Relaxed structures: W

In pure W, one W atom in 32 was replaced by La or Ce. All runs used one cell of 32 atoms, in which the atoms and the lattice relaxed.

W (Im-3m), relaxed in BEEF-vdW (VASP):
{"group": "Im-3m", "cell": {"a": 3.187}, "sites": [["W", "2a", 0, 0, 0]]}

W (Im-3m), relaxed in r2SCAN+D3(BJ)-ATM+SOC (our DFT code):
{"group": "Im-3m", "cell": {"a": 3.164}, "sites": [["W", "2a", 0, 0, 0]]}

La substituting for W in W (Im-3m), 1 in 32, relaxed in r2SCAN (our DFT code):
{"group": "Fm-3m", "cell": {"a": 12.74}, "sites": [["La", "4a", 0, 0, 0], ["W", "4b", 0, 0, 0.5], ["W", "8c", 0.25, 0.25, 0.25], ["W", "24d", 0, 0.25, 0.25], ["W", "24e", 0, 0, 0.2553], ["W", "32f", 0.1249, 0.1249, 0.3751], ["W", "32f", 0.1268, 0.1268, 0.1268]]}

La substituting for W in W (Im-3m), 1 in 32, relaxed in PBEsol (our DFT code):
{"group": "Fm-3m", "cell": {"a": 12.677}, "sites": [["La", "4a", 0, 0, 0], ["W", "4b", 0, 0, 0.5], ["W", "8c", 0.25, 0.25, 0.25], ["W", "24d", 0, 0.25, 0.25], ["W", "24e", 0, 0, 0.2553], ["W", "32f", 0.1249, 0.1249, 0.3751], ["W", "32f", 0.1265, 0.1265, 0.1265]]}

La substituting for W in W (Im-3m), 1 in 32, relaxed in BEEF-vdW (VASP):
{"group": "Fm-3m", "cell": {"a": 12.823}, "sites": [["La", "4a", 0, 0, 0], ["W", "4b", 0, 0, 0.5], ["W", "8c", 0.25, 0.25, 0.25], ["W", "24d", 0, 0.25, 0.25], ["W", "24e", 0, 0, 0.255], ["W", "32f", 0.1247, 0.1247, 0.3753], ["W", "32f", 0.1272, 0.1272, 0.1272]]}

La substituting for W in W (Im-3m), 1 in 32, relaxed in r2SCAN+D3(BJ)-ATM+SOC (our DFT code):
{"group": "Fm-3m", "cell": {"a": 12.72}, "sites": [["La", "4a", 0, 0, 0], ["W", "4b", 0, 0, 0.5], ["W", "8c", 0.25, 0.25, 0.25], ["W", "24d", 0, 0.25, 0.25], ["W", "24e", 0, 0, 0.2552], ["W", "32f", 0.1249, 0.1249, 0.3751], ["W", "32f", 0.1267, 0.1267, 0.1267]]}

La substituting for W in W (Im-3m), 1 in 32, relaxed in HSE06 (our DFT code):
{"group": "Fm-3m", "cell": {"a": 12.72}, "sites": [["La", "4a", 0, 0, 0], ["W", "4b", 0, 0, 0.5], ["W", "8c", 0.25, 0.25, 0.25], ["W", "24d", 0, 0.25, 0.25], ["W", "24e", 0, 0, 0.2552], ["W", "32f", 0.1248, 0.1248, 0.3752], ["W", "32f", 0.1269, 0.1269, 0.1269]]}

Ce substituting for W in W (Im-3m), 1 in 32, relaxed in r2SCAN (our DFT code):
{"group": "Fm-3m", "cell": {"a": 12.724}, "sites": [["Ce", "4a", 0, 0, 0], ["W", "4b", 0, 0, 0.5], ["W", "8c", 0.25, 0.25, 0.25], ["W", "24d", 0, 0.25, 0.25], ["W", "24e", 0, 0, 0.2546], ["W", "32f", 0.1249, 0.1249, 0.3751], ["W", "32f", 0.126, 0.126, 0.126]]}

Ce substituting for W in W (Im-3m), 1 in 32, relaxed in PBEsol (our DFT code):
{"group": "Fm-3m", "cell": {"a": 12.661}, "sites": [["Ce", "4a", 0, 0, 0], ["W", "4b", 0, 0, 0.5], ["W", "8c", 0.25, 0.25, 0.25], ["W", "24d", 0, 0.25, 0.25], ["W", "24e", 0, 0, 0.2546], ["W", "32f", 0.125, 0.125, 0.375], ["W", "32f", 0.1257, 0.1257, 0.1257]]}

Ce substituting for W in W (Im-3m), 1 in 32, relaxed in BEEF-vdW (VASP):
{"group": "Fm-3m", "cell": {"a": 12.804}, "sites": [["Ce", "4a", 0, 0, 0], ["W", "4b", 0, 0, 0.5], ["W", "8c", 0.25, 0.25, 0.25], ["W", "24d", 0, 0.25, 0.25], ["W", "24e", 0, 0, 0.2544], ["W", "32f", 0.1249, 0.1249, 0.3751], ["W", "32f", 0.1263, 0.1263, 0.1263]]}

Ce substituting for W in W (Im-3m), 1 in 32, relaxed in r2SCAN+D3(BJ)-ATM+SOC (our DFT code):
{"group": "Fm-3m", "cell": {"a": 12.704}, "sites": [["Ce", "4a", 0, 0, 0], ["W", "4b", 0, 0, 0.5], ["W", "8c", 0.25, 0.25, 0.25], ["W", "24d", 0, 0.25, 0.25], ["W", "24e", 0, 0, 0.2545], ["W", "32f", 0.125, 0.125, 0.375], ["W", "32f", 0.1259, 0.1259, 0.1259]]}

Ce substituting for W in W (Im-3m), 1 in 32, relaxed in HSE06 (our DFT code):
{"group": "Fm-3m", "cell": {"a": 12.703}, "sites": [["Ce", "4a", 0, 0, 0], ["W", "4b", 0, 0, 0.5], ["W", "8c", 0.25, 0.25, 0.25], ["W", "24d", 0, 0.25, 0.25], ["W", "24e", 0, 0, 0.2543], ["W", "32f", 0.1248, 0.1248, 0.3752], ["W", "32f", 0.1263, 0.1263, 0.1263]]}
